Relaxed structures: Ta3NbC2N2

Films of Ta3NbC2N2 with (11-20) faces were cut to different thicknesses. Each has the bulk's composition, and bare surfaces. Indices refer to the conventional cell of the ordered crystal (P-6m2). The in-plane lattice was held at the bulk's, and all atoms relaxed.

Ta3NbC2N2 (P-6m2), relaxed in r2SCAN:
{"group": "P-6m2", "cell": {"a": 2.993, "c": 11.478}, "sites": [["C", "2i", "2/3", "1/3", 0.1288], ["N", "2i", "2/3", "1/3", 0.3785], ["Nb", "1a", 0, 0, 0], ["Ta", "1b", 0, 0, 0.5], ["Ta", "2g", 0, 0, 0.2483]]}

Ta3NbC2N2 (P-6m2), relaxed in PBEsol:
{"group": "P-6m2", "cell": {"a": 2.976, "c": 11.428}, "sites": [["C", "2i", "2/3", "1/3", 0.1284], ["N", "2i", "2/3", "1/3", 0.3784], ["Nb", "1a", 0, 0, 0], ["Ta", "1b", 0, 0, 0.5], ["Ta", "2g", 0, 0, 0.2487]]}

The (11-20) surface of Ta3NbC2N2 (P-6m2), 4.5 Å film, relaxed in r2SCAN:
24
Lattice="11.4777 0 0 0 5.1848 0 0 0 15.9757" pbc="T T F"
Ta 5.739 2.659 6.608
Nb 0 2.768 6.559
Ta 2.88 2.754 6.612
Ta 8.598 2.754 6.612
C 1.472 4.241 6.634
C 10.005 4.241 6.634
N 4.356 4.171 6.672
N 7.122 4.171 6.672
Nb 0 0.011 7.988
N 4.38 1.647 7.988
N 7.098 1.647 7.988
C 1.489 1.765 7.988
C 9.988 1.765 7.988
Ta 5.739 5.112 7.988
Ta 2.883 5.154 7.988
Ta 8.595 5.154 7.988
C 1.472 4.241 9.341
N 4.356 4.171 9.304
N 7.122 4.171 9.304
C 10.005 4.241 9.341
Ta 5.739 2.659 9.368
Nb 0 2.768 9.416
Ta 2.88 2.754 9.363
Ta 8.598 2.754 9.363

The (11-20) surface of Ta3NbC2N2 (P-6m2), 4.5 Å film, relaxed in PBEsol:
24
Lattice="11.4278 0 0 0 5.154 0 0 0 15.9757" pbc="T T F"
Ta 5.714 2.644 6.617
Nb 0 2.737 6.56
Ta 2.864 2.723 6.617
Ta 8.564 2.723 6.617
N 4.334 4.147 6.68
N 7.094 4.147 6.68
C 1.46 4.215 6.653
C 9.968 4.215 6.653
Nb 0 0.015 7.988
N 4.35 1.654 7.988
N 7.078 1.654 7.988
C 1.468 1.764 7.988
C 9.96 1.764 7.988
Ta 2.873 5.13 7.988
Ta 5.714 5.098 7.988
Ta 8.555 5.13 7.988
N 4.334 4.147 9.295
N 7.094 4.147 9.295
C 1.46 4.215 9.323
C 9.968 4.215 9.323
Ta 5.714 2.644 9.359
Nb 0 2.737 9.416
Ta 2.864 2.723 9.358
Ta 8.564 2.723 9.358

The (11-20) surface of Ta3NbC2N2 (P-6m2), 6.0 Å film, relaxed in r2SCAN:
32
Lattice="11.4777 0 0 0 5.1848 0 0 0 17.4636" pbc="T T F"
Nb 0 2.781 6.533
Ta 2.865 2.759 6.618
Ta 8.612 2.759 6.618
Ta 5.739 2.726 6.654
C 1.464 4.217 6.658
N 4.34 4.17 6.724
N 7.138 4.17 6.724
C 10.014 4.217 6.658
C 1.487 1.731 7.912
N 4.358 1.689 7.933
N 7.119 1.689 7.933
C 9.99 1.731 7.912
Ta 5.739 5.144 7.991
Nb 0 5.18 7.987
Ta 2.872 5.171 7.988
Ta 8.606 5.171 7.988
Nb 0 2.587 9.476
Ta 2.872 2.578 9.475
Ta 5.739 2.552 9.472
Ta 8.606 2.578 9.475
N 4.358 4.282 9.53
N 7.119 4.282 9.53
C 1.487 4.324 9.552
C 9.99 4.324 9.552
N 4.34 1.577 10.74
N 7.138 1.577 10.74
Ta 5.739 0.133 10.81
Ta 2.865 0.166 10.845
Ta 8.612 0.166 10.845
C 1.464 1.625 10.805
C 10.014 1.625 10.805
Nb 0 0.189 10.93

The (11-20) surface of Ta3NbC2N2 (P-6m2), 6.0 Å film, relaxed in PBEsol:
32
Lattice="11.4278 0 0 0 5.154 0 0 0 17.4636" pbc="T T F"
Nb 0 2.74 6.543
Ta 2.857 2.721 6.625
Ta 8.571 2.721 6.625
Ta 5.714 2.696 6.662
N 4.317 4.145 6.727
N 7.11 4.145 6.727
C 1.452 4.186 6.678
C 9.976 4.186 6.678
C 1.469 1.735 7.936
C 9.959 1.735 7.936
Nb 0 0.003 7.985
N 4.328 1.694 7.96
N 7.099 1.694 7.96
Ta 2.863 5.147 7.985
Ta 5.714 5.127 7.988
Ta 8.565 5.147 7.985
Ta 5.714 2.55 9.475
Nb 0 2.58 9.478
Ta 2.863 2.57 9.478
Ta 8.565 2.57 9.478
C 1.469 4.312 9.527
N 4.328 4.271 9.503
N 7.099 4.271 9.503
C 9.959 4.312 9.527
N 4.317 1.568 10.736
N 7.11 1.568 10.736
Ta 2.857 0.144 10.838
Ta 5.714 0.119 10.802
Ta 8.571 0.144 10.838
C 1.452 1.609 10.785
C 9.976 1.609 10.785
Nb 0 0.163 10.921

The (11-20) surface of Ta3NbC2N2 (P-6m2), 7.4 Å film, relaxed in r2SCAN:
40
Lattice="11.4777 0 0 0 5.1848 0 0 0 18.9514" pbc="T T F"
Nb 0 2.789 6.488
Ta 2.892 2.762 6.618
Ta 8.585 2.762 6.618
C 1.474 4.207 6.629
C 10.004 4.207 6.629
Ta 5.739 2.707 6.654
N 4.354 4.18 6.74
N 7.124 4.18 6.74
C 1.474 1.727 7.88
C 10.003 1.727 7.88
Nb 0 5.17 7.947
N 4.345 1.694 7.966
N 7.133 1.694 7.966
Ta 2.866 5.172 7.999
Ta 5.739 5.166 8.012
Ta 8.612 5.172 7.999
Nb 0 2.578 9.476
Ta 2.864 2.579 9.476
Ta 5.739 2.557 9.476
Ta 8.613 2.579 9.476
C 1.464 4.336 9.476
N 4.336 4.332 9.476
N 7.141 4.332 9.476
C 10.014 4.336 9.476
Ta 5.739 5.166 10.94
N 4.345 1.694 10.986
N 7.133 1.694 10.986
Nb 0 5.17 11.005
Ta 2.866 5.172 10.952
Ta 8.612 5.172 10.952
C 1.474 1.727 11.072
C 10.003 1.727 11.072
N 4.354 4.18 12.212
N 7.124 4.18 12.212
Ta 5.739 2.707 12.298
Ta 2.892 2.762 12.333
Ta 8.585 2.762 12.333
C 1.474 4.207 12.323
C 10.004 4.207 12.323
Nb 0 2.789 12.463

The (11-20) surface of Ta3NbC2N2 (P-6m2), 7.4 Å film, relaxed in PBEsol:
40
Lattice="11.4278 0 0 0 5.154 0 0 0 18.9514" pbc="T T F"
Nb 0 2.753 6.504
Ta 2.88 2.726 6.623
Ta 8.548 2.726 6.623
Ta 5.714 2.677 6.665
C 1.462 4.18 6.66
C 9.966 4.18 6.66
N 4.332 4.15 6.751
N 7.096 4.15 6.751
C 1.459 1.732 7.906
C 9.969 1.732 7.906
N 4.319 1.692 7.985
N 7.109 1.692 7.985
Nb 0 5.144 7.957
Ta 2.855 5.144 7.997
Ta 5.714 5.141 8.014
Ta 8.572 5.144 7.997
Nb 0 2.568 9.476
Ta 2.854 2.572 9.476
Ta 5.714 2.551 9.476
Ta 8.574 2.572 9.476
C 1.452 4.316 9.476
N 4.313 4.309 9.476
N 7.115 4.309 9.476
C 9.975 4.316 9.476
Ta 5.714 5.141 10.937
C 1.459 1.732 11.046
N 4.319 1.692 10.967
N 7.109 1.692 10.967
C 9.969 1.732 11.046
Nb 0 5.144 10.994
Ta 2.855 5.144 10.955
Ta 8.572 5.144 10.955
N 4.332 4.15 12.201
N 7.096 4.15 12.201
Ta 2.88 2.726 12.328
Ta 5.714 2.677 12.287
Ta 8.548 2.726 12.328
C 1.462 4.18 12.292
C 9.966 4.18 12.292
Nb 0 2.753 12.448
